Relaxed structures: NbWO4

Biaxial strain was applied to NbWO4 in the (001) plane. Positive strain is tensile. Indices refer to the conventional cell of the ordered crystal (Cmmm). On the tetragonal axes of the simpler crystal in which Nb and W aren't told apart, (001) is of the type {001}. The atoms and the rest of the lattice relaxed, so that the only stress is the imposed one.

NbWO4 (Cmmm), +1.2% biaxial strain in the (001) plane, relaxed in PBEsol (VASP):
{"group": "Cmmm", "cell": {"a": 7.072, "b": 7.124, "c": 2.741}, "sites": [["Nb", "2a", 0, 0, 0], ["O", "4h", 0.2213, 0, 0.5], ["O", "4i", 0, 0.2878, 0], ["W", "2c", 0, 0.5, 0.5]]}

NbWO4 (Cmmm), +2.4% biaxial strain in the (001) plane, relaxed in PBEsol (VASP):
{"group": "Cmmm", "cell": {"a": 7.156, "b": 7.209, "c": 2.721}, "sites": [["Nb", "2a", 0, 0, 0], ["O", "4h", 0.2219, 0, 0.5], ["O", "4i", 0, 0.288, 0], ["W", "2c", 0, 0.5, 0.5]]}

NbWO4 (Cmmm), +3.6% biaxial strain in the (001) plane, relaxed in PBEsol (VASP):
{"group": "Cmmm", "cell": {"a": 7.24, "b": 7.293, "c": 2.704}, "sites": [["Nb", "2a", 0, 0, 0], ["O", "4h", 0.2223, 0, 0.5], ["O", "4i", 0, 0.2885, 0], ["W", "2c", 0, 0.5, 0.5]]}

NbWO4 (Cmmm), +3.6% biaxial strain in the (001) plane, other dimensions held, relaxed in PBEsol (VASP):
{"group": "Cmmm", "cell": {"a": 7.24, "b": 7.293, "c": 2.765}, "sites": [["Nb", "2a", 0, 0, 0], ["O", "4h", 0.2211, 0, 0.5], ["O", "4i", 0, 0.2903, 0], ["W", "2c", 0, 0.5, 0.5]]}
